BaPdPb3 (I4mm)

This crystal was built from SrPdSn3 (I4mm) by replacing Sn by Pb, then replacing Sr by Ba.

Structure relaxed by r2SCAN in a DFT program. Relaxed separately: the hybrid HSE06, PBEsol and the machine-learned potential PET-OMat-S.

Computing times, on virtual CPUs of a shared AMD EPYC server
Method | k-points | One run
r2SCAN | 8×8×8 | 75 s on 1 CPU
PBEsol | 8×8×8 | 47 s on 1 CPU
r2SCAN (second run) | 8×8×8 | 95 s on 1 CPU
HSE06 | 7×7×7 | 47 s on 6 CPUs
PET-OMat-S | n/a | under 1 s on 1 CPU
One run is the wall time to compute the 5-atom cell from scratch, at fixed geometry with those k-points, plus any analysis of its bands, orbitals and charges, which differs between methods.

HSE06 tends to make a metal's bands too wide and its moments too large, so a GGA is often nearer to measurement. The density of states is a broadened average over interpolated bands, and can be 20% or more from the value at the Fermi level itself.

The crystal is tetragonal (I4mm). Its primitive cell in extended XYZ format, in Å:
5
Lattice="0 -5.0928 0 -5.0928 0 0 2.5464 -2.5464 -5.7952" pbc="T T T"
Ba -2.546 -2.546 -5.731
Pd -2.546 -2.546 -1.704
Pb 0 -5.093 -4.785
Pb -2.546 -5.093 -2.821
Pb 0 -2.546 -2.821

Property | r2SCAN | HSE06 | PBEsol | PET-OMat-S
Formation energy (eV/atom) | −0.576 | −0.577 | −0.487 | −0.455
Volume per atom (Å³) | 30.06 | 29.96 | 29.12 | 31.02
Bulk modulus (GPa) | 51 | 49 | 54 | 43
Density of states at E_F (states/eV per atom) | 0.36 | 0.32 | 0.36 | n/a
Shear modulus (GPa) | 16 | 14 | 16 | 15
Debye temperature from elasticity (K) | 139 | 132 | 140 | 136
Highest phonon at Γ (cm⁻¹) | n/a | 140 | 153 | 139

It has no band gap in r2SCAN. It has none in HSE06 either. With 11×11×11 k-points in place of 8×8×8, r2SCAN gives a density of states at E_F of 0.39 states/eV per atom.

At 0 K, PBEsol finds no imaginary vibration at the zone centre.